Al8PAs7 (Cm)

Al8PAs7 was derived from Ga8PAs7 (Cm; itself made from GaAs by substitution) by replacing Ga by Al.

Method
The geometry is from PBE (VASP, 450 eV cutoff) under symmetry constraints. Single-point runs followed with the hybrid HSE06@PBE (GPAW). Values from the machine-learned potential MACE-MPA-0 follow a separate relaxation.

Computing times, on virtual CPUs of a shared server
Method | k-points | One run
PBE (VASP) | 7×7×2 | not given
r2SCAN (GPAW) | 7×7×2 | 7 min on 8 CPUs
HSE06@PBE (GPAW) | 4×4×1 | 2.9 min on 4 CPUs
MACE-MPA-0 | n/a | under 1 s on 1 CPU
One run is the wall time to compute the 16-atom cell from scratch, at fixed geometry with those k-points, plus any analysis of its bands, orbitals and charges, which differs between methods.

The formation energy's elemental references include orthorhombic P.

Properties
Band gap (eV): PBE gives 1.48, HSE06@PBE gives 2.13
Formation energy (eV/atom): PBE gives −0.504, MACE-MPA-0 gives −0.503
Volume per atom (Å³): PBE gives 23.19, MACE-MPA-0 gives 23.02
Bulk modulus (GPa): MACE-MPA-0 gives 86

In PBE the gap is indirect; the valence edge is mainly As p; the conduction edge is mainly Al p and As s. r2SCAN in the program GPAW disagrees on the formation energy, giving −0.648 eV/atom.

Stability
At 0 K, MACE-MPA-0 finds no imaginary vibration in a supercell of 64 atoms.

Structure
data_Al8PAs7
_symmetry_space_group_name_H-M 'Cm'
_symmetry_Int_Tables_number 8
_cell_length_a 13.374
_cell_length_b 4.034
_cell_length_c 13.969
_cell_angle_alpha 90
_cell_angle_beta 100.04
_cell_angle_gamma 90
loop_
_atom_site_label
_atom_site_fract_x
_atom_site_fract_y
_atom_site_fract_z
P1 0.5619 0 0.5934
Al1 0 0 0.9986
Al2 0.5 0 0.7446
Al3 0.0027 0 0.5055
Al4 0.2518 0 0.3764
Al5 0.5013 0 0.2518
Al6 0.7506 0 0.1251
Al7 0.2496 0 0.8737
Al8 0.7442 0 0.6242
As1 0.3109 0 0.7166
As2 0.814 0 0.4711
As3 0.3133 0 0.2194
As4 0.5626 0 0.0938
As5 0.8121 0 0.9681
As6 0.0614 0 0.8406
As7 0.0637 0 0.3471